Tetragonal LiCuIn2Se4 from first principles

This crystal was built from AgCuIn2Se4 (I-42m) by replacing Ag by Li.

VASP relaxed the cell in r2SCAN, with PBE PAW potentials (Li_sv, Cu, Se, In_d), a 520 eV cutoff, Gaussian smearing of 0.02 eV. That geometry also served for the hybrid HSE06 (VASP). A copy was also relaxed with PBEsol (VASP).

Computing times, on virtual CPUs of a shared Intel Xeon server
Method | k-points | One run
r2SCAN (VASP) | 6×6×6 | not given
r2SCAN (GPAW) | 6×6×6 | 4.2 min on 4 CPUs
PBEsol (VASP) | 6×6×6 | not given
HSE06 (VASP) | 3×3×3 | not given
HSEsol (VASP) | 3×3×3 | not given
One run is the wall time to compute the 8-atom cell from scratch, at fixed geometry with those k-points, plus any analysis of its bands, orbitals and charges, which differs between methods.

Property | r2SCAN | HSE06 | PBEsol
Band gap (eV) | 0.65 | 1.34 | 0.29
Formation energy (eV/atom) | −0.804 | n/a | −0.619
Volume per atom (Å³) | 25.29 | n/a | 24.85
Harmonic-mean electron mass (m_e) | 0.121 | n/a | n/a
Harmonic-mean hole mass (m_e) | 0.43 | n/a | n/a

In r2SCAN the gap is direct; the valence edge is mainly Cu d and Se p; the conduction edge is mainly In s, Se s and Se p.

A sample of this composition has been made, with a cell that fits I-42d (quoted by Mishra et al., 2011).

At 0 K, the machine-learned potential MACE-MPA-0 finds no imaginary vibration in a supercell of 64 atoms.

data_LiCuIn2Se4
_symmetry_space_group_name_H-M 'I-42m'
_symmetry_Int_Tables_number 121
_cell_length_a 5.872
_cell_length_b 5.872
_cell_length_c 11.734
_cell_angle_alpha 90
_cell_angle_beta 90
_cell_angle_gamma 90
loop_
_atom_site_label
_atom_site_fract_x
_atom_site_fract_y
_atom_site_fract_z
Cu1 0 0 0.5
Se1 0.2572 0.2572 0.1147
Li1 0 0 0
In1 0 0.5 0.25

Li has 4 Se at 2.53 Å; In has 4 Se at 2.61 Å; Cu has 4 Se at 2.42 Å.